Relaxed structures: IrSn

The amount of Bi in IrSn was varied, by putting it in place of one Ir atom in cells of 36, 24 and 12 atoms. In each cell the atoms and the lattice relaxed.

IrSn (P63/mmc), relaxed in r2SCAN+D3(BJ) (our DFT code):
{"group": "P6_3/mmc", "cell": {"a": 3.969, "c": 5.621}, "sites": [["Ir", "2a", 0, 0, 0], ["Sn", "2c", "1/3", "2/3", 0.25]]}

IrSn (P63/mmc), relaxed in rev-vdW-DF2 (CP2K):
{"group": "P6_3/mmc", "cell": {"a": 4.08, "c": 5.647}, "sites": [["Ir", "2a", 0, 0, 0], ["Sn", "2c", "1/3", "2/3", 0.25]]}

Bi substituting for Ir in IrSn (P63/mmc), 5.56% Bi, relaxed in r2SCAN (our DFT code):
{"group": "R-3m", "cell": {"a": 12.179, "c": 16.753}, "sites": [["Bi", "3a", 0, 0, 0], ["Ir", "3b", 0, 0, 0.5], ["Ir", "6c", 0, 0, 0.1602], ["Ir", "6c", 0, 0, 0.3263], ["Ir", "18f", 0, 0.3361, 0], ["Ir", "18g", 0, 0.3243, 0.5], ["Sn", "18h", 0.0859, 0.5429, 0.5774], ["Sn", "18h", 0.1084, 0.2167, 0.5872], ["Sn", "18h", 0.1098, 0.5549, 0.914]]}

Bi substituting for Ir in IrSn (P63/mmc), 5.56% Bi, relaxed in PBEsol (our DFT code):
{"group": "R-3m", "cell": {"a": 12.148, "c": 16.637}, "sites": [["Bi", "3a", 0, 0, 0], ["Ir", "3b", 0, 0, 0.5], ["Ir", "6c", 0, 0, 0.1606], ["Ir", "6c", 0, 0, 0.3262], ["Ir", "18f", 0, 0.335, 0], ["Ir", "18g", 0, 0.3236, 0.5], ["Sn", "18h", 0.0869, 0.5435, 0.5768], ["Sn", "18h", 0.1083, 0.2166, 0.5874], ["Sn", "18h", 0.1092, 0.5546, 0.9145]]}

Bi substituting for Ir in IrSn (P63/mmc), 5.56% Bi, relaxed in HSE06 (our DFT code):
{"group": "R-3m", "cell": {"a": 12.099, "c": 16.782}, "sites": [["Bi", "3a", 0, 0, 0], ["Ir", "3b", 0, 0, 0.5], ["Ir", "6c", 0, 0, 0.1579], ["Ir", "6c", 0, 0, 0.3264], ["Ir", "18f", 0, 0.3388, 0], ["Ir", "18g", 0, 0.3239, 0.5], ["Sn", "18h", 0.0833, 0.5417, 0.5787], ["Sn", "18h", 0.1083, 0.2165, 0.5876], ["Sn", "18h", 0.1108, 0.2215, 0.2456]]}

Bi substituting for Ir in IrSn (P63/mmc), 8.33% Bi, relaxed in r2SCAN (our DFT code):
{"group": "P-31m", "cell": {"a": 7.124, "c": 11.083}, "sites": [["Bi", "1a", 0, 0, 0], ["Ir", "1b", 0, 0, 0.5], ["Ir", "2c", "1/3", "2/3", 0], ["Ir", "2d", "1/3", "2/3", 0.5], ["Ir", "2e", 0, 0, 0.2433], ["Ir", "4h", "1/3", "2/3", 0.2579], ["Sn", "6k", 0, 0.3283, 0.6216], ["Sn", "6k", 0, 0.3716, 0.1365]]}

Bi substituting for Ir in IrSn (P63/mmc), 8.33% Bi, relaxed in PBEsol (our DFT code):
{"group": "P-31m", "cell": {"a": 7.104, "c": 11.01}, "sites": [["Bi", "1a", 0, 0, 0], ["Ir", "1b", 0, 0, 0.5], ["Ir", "2c", "1/3", "2/3", 0], ["Ir", "2d", "1/3", "2/3", 0.5], ["Ir", "2e", 0, 0, 0.2438], ["Ir", "4h", "1/3", "2/3", 0.2579], ["Sn", "6k", 0, 0.3285, 0.6217], ["Sn", "6k", 0, 0.3704, 0.1364]]}

Bi substituting for Ir in IrSn (P63/mmc), 8.33% Bi, relaxed in HSE06 (our DFT code):
{"group": "P-31m", "cell": {"a": 7.079, "c": 11.096}, "sites": [["Bi", "1a", 0, 0, 0], ["Ir", "1b", 0, 0, 0.5], ["Ir", "2c", "1/3", "2/3", 0], ["Ir", "2d", "1/3", "2/3", 0.5], ["Ir", "2e", 0, 0, 0.2408], ["Ir", "4h", "1/3", "2/3", 0.2575], ["Sn", "6k", 0, 0.3282, 0.6214], ["Sn", "6k", 0, 0.3722, 0.1367]]}

Bi substituting for Ir in IrSn (P63/mmc), 16.7% Bi, relaxed in r2SCAN (our DFT code):
{"group": "R-3", "cell": {"a": 7.313, "c": 16.467}, "sites": [["Bi", "3a", 0, 0, 0], ["Ir", "3b", 0, 0, 0.5], ["Ir", "6c", 0, 0, 0.1582], ["Ir", "6c", 0, 0, 0.3311], ["Sn", "18f", 0.0048, 0.3768, 0.9106]]}

Bi substituting for Ir in IrSn (P63/mmc), 16.7% Bi, relaxed in PBEsol (our DFT code):
{"group": "R-3", "cell": {"a": 7.285, "c": 16.38}, "sites": [["Bi", "3a", 0, 0, 0], ["Ir", "3b", 0, 0, 0.5], ["Ir", "6c", 0, 0, 0.1587], ["Ir", "6c", 0, 0, 0.3313], ["Sn", "18f", 0.0043, 0.3748, 0.9107]]}

Bi substituting for Ir in IrSn (P63/mmc), 16.7% Bi, relaxed in r2SCAN+D3(BJ) (our DFT code):
{"group": "R-3", "cell": {"a": 7.272, "c": 16.418}, "sites": [["Bi", "3a", 0, 0, 0], ["Ir", "3b", 0, 0, 0.5], ["Ir", "6c", 0, 0, 0.1581], ["Ir", "6c", 0, 0, 0.3311], ["Sn", "18f", 0.0047, 0.3755, 0.9107]]}

Bi substituting for Ir in IrSn (P63/mmc), 16.7% Bi, relaxed in HISS (our DFT code):
{"group": "R-3", "cell": {"a": 7.243, "c": 16.384}, "sites": [["Bi", "3a", 0, 0, 0], ["Ir", "3b", 0, 0, 0.5], ["Ir", "6c", 0, 0, 0.1565], ["Ir", "6c", 0, 0, 0.3306], ["Sn", "18f", 0.0054, 0.378, 0.9104]]}

Bi substituting for Ir in IrSn (P63/mmc), 16.7% Bi, relaxed in HSE06 (our DFT code):
{"group": "R-3", "cell": {"a": 7.279, "c": 16.434}, "sites": [["Bi", "3a", 0, 0, 0], ["Ir", "3b", 0, 0, 0.5], ["Ir", "6c", 0, 0, 0.157], ["Ir", "6c", 0, 0, 0.3308], ["Sn", "18f", 0.0052, 0.3778, 0.9105]]}

Bi substituting for Ir in IrSn (P63/mmc), 16.7% Bi, relaxed in rev-vdW-DF2 (CP2K):
{"group": "R-3", "cell": {"a": 7.464, "c": 16.699}, "sites": [["Bi", "3a", 0, 0, 0], ["Ir", "3b", 0, 0, 0.5], ["Ir", "6c", 0, 0, 0.162], ["Ir", "6c", 0, 0, 0.3323], ["Sn", "18f", 0.004, 0.3749, 0.911]]}
